Relaxed structures: Cu2InAlSe4

Biaxial strain was applied to Cu2InAlSe4 in the (001) plane. Positive strain is tensile. The atoms and the rest of the lattice relaxed, so that the only stress is the imposed one.

Cu2InAlSe4 (I-4), relaxed in HSE06 (our DFT code):
{"group": "I-4", "cell": {"a": 5.733, "c": 11.379}, "sites": [["Al", "2c", 0, 0.5, 0.25], ["Cu", "2a", 0, 0, 0], ["Cu", "2d", 0, 0.5, 0.75], ["In", "2b", 0, 0, 0.5], ["Se", "8g", 0.2342, 0.2421, 0.1316]]}

Cu2InAlSe4 (I-4), relaxed in LDA (GPAW):
{"group": "I-4", "cell": {"a": 5.602, "c": 11.202}, "sites": [["Al", "2c", 0, 0.5, 0.25], ["Cu", "2a", 0, 0, 0], ["Cu", "2d", 0, 0.5, 0.75], ["In", "2b", 0, 0, 0.5], ["Se", "8g", 0.2314, 0.7649, 0.8685]]}

Cu2InAlSe4 (I-4), -0.75% biaxial strain in the (001) plane, relaxed in HSE06 (our DFT code):
{"group": "I-4", "cell": {"a": 5.691, "c": 11.482}, "sites": [["Al", "2c", 0, 0.5, 0.25], ["Cu", "2a", 0, 0, 0], ["Cu", "2d", 0, 0.5, 0.75], ["In", "2b", 0, 0, 0.5], ["Se", "8g", 0.2343, 0.2415, 0.1316]]}

Cu2InAlSe4 (I-4), -0.75% biaxial strain in the (001) plane, relaxed in PBEsol (our DFT code):
{"group": "I-4", "cell": {"a": 5.615, "c": 11.423}, "sites": [["Al", "2c", 0, 0.5, 0.25], ["Cu", "2a", 0, 0, 0], ["Cu", "2d", 0, 0.5, 0.75], ["In", "2b", 0, 0, 0.5], ["Se", "8g", 0.2314, 0.7656, 0.8683]]}

Cu2InAlSe4 (I-4), -0.75% biaxial strain in the (001) plane, relaxed in r2SCAN (our DFT code):
{"group": "I-4", "cell": {"a": 5.655, "c": 11.469}, "sites": [["Al", "2c", 0, 0.5, 0.25], ["Cu", "2a", 0, 0, 0], ["Cu", "2d", 0, 0.5, 0.75], ["In", "2b", 0, 0, 0.5], ["Se", "8g", 0.2338, 0.2363, 0.1318]]}

Cu2InAlSe4 (I-4), -0.75% biaxial strain in the (001) plane, relaxed in LDA (GPAW):
{"group": "I-4", "cell": {"a": 5.56, "c": 11.313}, "sites": [["Al", "2c", 0, 0.5, 0.25], ["Cu", "2a", 0, 0, 0], ["Cu", "2d", 0, 0.5, 0.75], ["In", "2b", 0, 0, 0.5], ["Se", "8g", 0.231, 0.7649, 0.8686]]}

Cu2InAlSe4 (I-4), +0.75% biaxial strain in the (001) plane, relaxed in HSE06 (our DFT code):
{"group": "I-4", "cell": {"a": 5.777, "c": 11.275}, "sites": [["Al", "2c", 0, 0.5, 0.25], ["Cu", "2a", 0, 0, 0], ["Cu", "2d", 0, 0.5, 0.75], ["In", "2b", 0, 0, 0.5], ["Se", "8g", 0.2341, 0.2429, 0.1316]]}

Cu2InAlSe4 (I-4), +0.75% biaxial strain in the (001) plane, relaxed in PBEsol (our DFT code):
{"group": "I-4", "cell": {"a": 5.7, "c": 11.203}, "sites": [["Al", "2c", 0, 0.5, 0.25], ["Cu", "2a", 0, 0, 0], ["Cu", "2d", 0, 0.5, 0.75], ["In", "2b", 0, 0, 0.5], ["Se", "8g", 0.2323, 0.7657, 0.8682]]}

Cu2InAlSe4 (I-4), +0.75% biaxial strain in the (001) plane, relaxed in r2SCAN (our DFT code):
{"group": "I-4", "cell": {"a": 5.74, "c": 11.255}, "sites": [["Al", "2c", 0, 0.5, 0.25], ["Cu", "2a", 0, 0, 0], ["Cu", "2d", 0, 0.5, 0.75], ["In", "2b", 0, 0, 0.5], ["Se", "8g", 0.2336, 0.2374, 0.1319]]}

Cu2InAlSe4 (I-4), +0.75% biaxial strain in the (001) plane, relaxed in LDA (GPAW):
{"group": "I-4", "cell": {"a": 5.644, "c": 11.091}, "sites": [["Al", "2c", 0, 0.5, 0.25], ["Cu", "2a", 0, 0, 0], ["Cu", "2d", 0, 0.5, 0.75], ["In", "2b", 0, 0, 0.5], ["Se", "8g", 0.2318, 0.7649, 0.8685]]}

Cu2InAlSe4 (I-4), +1.5% biaxial strain in the (001) plane, relaxed in HSE06 (our DFT code):
{"group": "I-4", "cell": {"a": 5.82, "c": 11.17}, "sites": [["Al", "2c", 0, 0.5, 0.25], ["Cu", "2a", 0, 0, 0], ["Cu", "2d", 0, 0.5, 0.75], ["In", "2b", 0, 0, 0.5], ["Se", "8g", 0.2341, 0.2436, 0.1317]]}

Cu2InAlSe4 (I-4), +1.5% biaxial strain in the (001) plane, relaxed in PBEsol (our DFT code):
{"group": "I-4", "cell": {"a": 5.742, "c": 11.091}, "sites": [["Al", "2c", 0, 0.5, 0.25], ["Cu", "2a", 0, 0, 0], ["Cu", "2d", 0, 0.5, 0.75], ["In", "2b", 0, 0, 0.5], ["Se", "8g", 0.2328, 0.7657, 0.8681]]}

Cu2InAlSe4 (I-4), +1.5% biaxial strain in the (001) plane, relaxed in r2SCAN (our DFT code):
{"group": "I-4", "cell": {"a": 5.783, "c": 11.146}, "sites": [["Al", "2c", 0, 0.5, 0.25], ["Cu", "2a", 0, 0, 0], ["Cu", "2d", 0, 0.5, 0.75], ["In", "2b", 0, 0, 0.5], ["Se", "8g", 0.2336, 0.2379, 0.1319]]}

Cu2InAlSe4 (I-4), +1.5% biaxial strain in the (001) plane, relaxed in LDA (GPAW):
{"group": "I-4", "cell": {"a": 5.686, "c": 10.979}, "sites": [["Al", "2c", 0, 0.5, 0.25], ["Cu", "2a", 0, 0, 0], ["Cu", "2d", 0, 0.5, 0.75], ["In", "2b", 0, 0, 0.5], ["Se", "8g", 0.2322, 0.7649, 0.8684]]}

Cu2InAlSe4 (I-4), +1.5% biaxial strain in the (001) plane, other dimensions held, relaxed in HSE06 (our DFT code):
{"group": "I-4", "cell": {"a": 5.82, "c": 11.381}, "sites": [["Al", "2c", 0, 0.5, 0.25], ["Cu", "2a", 0, 0, 0], ["Cu", "2d", 0, 0.5, 0.75], ["In", "2b", 0, 0, 0.5], ["Se", "8g", 0.2342, 0.2444, 0.1316]]}

Cu2InAlSe4 (I-4), +1.5% biaxial strain in the (001) plane, other dimensions held, relaxed in PBEsol (our DFT code):
{"group": "I-4", "cell": {"a": 5.742, "c": 11.314}, "sites": [["Al", "2c", 0, 0.5, 0.25], ["Cu", "2a", 0, 0, 0], ["Cu", "2d", 0, 0.5, 0.75], ["In", "2b", 0, 0, 0.5], ["Se", "8g", 0.233, 0.7657, 0.8683]]}

Cu2InAlSe4 (I-4), +1.5% biaxial strain in the (001) plane, other dimensions held, relaxed in r2SCAN (our DFT code):
{"group": "I-4", "cell": {"a": 5.783, "c": 11.363}, "sites": [["Al", "2c", 0, 0.5, 0.25], ["Cu", "2a", 0, 0, 0], ["Cu", "2d", 0, 0.5, 0.75], ["In", "2b", 0, 0, 0.5], ["Se", "8g", 0.2336, 0.2384, 0.1318]]}

Cu2InAlSe4 (I-4), +1.5% biaxial strain in the (001) plane, other dimensions held, relaxed in LDA (GPAW):
{"group": "I-4", "cell": {"a": 5.686, "c": 11.202}, "sites": [["Al", "2c", 0, 0.5, 0.25], ["Cu", "2a", 0, 0, 0], ["Cu", "2d", 0, 0.5, 0.75], ["In", "2b", 0, 0, 0.5], ["Se", "8g", 0.2324, 0.7649, 0.8686]]}
